Relaxed structures: CoNi2Si6

A uniaxial stress strained CoNi2Si6 along [100]. Positive strain is tensile. Indices refer to the conventional cell of the ordered crystal (Immm). On the cubic axes of the simpler crystal in which Co and Ni aren't told apart, [100] is of the type <110>. The atoms and the rest of the lattice relaxed, so that the only stress is the imposed one.

CoNi2Si6 (Immm), -3% uniaxial strain along [100], relaxed in PBEsol (VASP):
{"group": "Immm", "cell": {"a": 3.666, "b": 5.437, "c": 11.341}, "sites": [["Co", "2c", 0, 0, 0.5], ["Ni", "4i", 0, 0, 0.1671], ["Si", "4g", 0, 0.2493, 0], ["Si", "8l", 0, 0.2444, 0.3348]]}

CoNi2Si6 (Immm), -1.5% uniaxial strain along [100], relaxed in PBEsol (VASP):
{"group": "Immm", "cell": {"a": 3.722, "b": 5.394, "c": 11.324}, "sites": [["Co", "2c", 0, 0, 0.5], ["Ni", "4i", 0, 0, 0.1672], ["Si", "4g", 0, 0.2515, 0], ["Si", "8l", 0, 0.2468, 0.3348]]}

CoNi2Si6 (Immm), +1.5% uniaxial strain along [100], relaxed in PBEsol (VASP):
{"group": "Immm", "cell": {"a": 3.836, "b": 5.303, "c": 11.323}, "sites": [["Co", "2c", 0, 0, 0.5], ["Ni", "4i", 0, 0, 0.1673], ["Si", "4g", 0, 0.2547, 0], ["Si", "8l", 0, 0.2508, 0.335]]}

CoNi2Si6 (Immm), +3% uniaxial strain along [100], relaxed in PBEsol (VASP):
{"group": "Immm", "cell": {"a": 3.892, "b": 5.263, "c": 11.331}, "sites": [["Co", "2c", 0, 0, 0.5], ["Ni", "4i", 0, 0, 0.1675], ["Si", "4g", 0, 0.2557, 0], ["Si", "8l", 0, 0.2522, 0.3351]]}

CoNi2Si6 (Immm), +3% uniaxial strain along [100], other dimensions held, relaxed in PBEsol (VASP):
{"group": "Immm", "cell": {"a": 3.892, "b": 5.35, "c": 11.317}, "sites": [["Co", "2c", 0, 0, 0.5], ["Ni", "4i", 0, 0, 0.1672], ["Si", "4g", 0, 0.2565, 0], ["Si", "8l", 0, 0.2523, 0.3351]]}
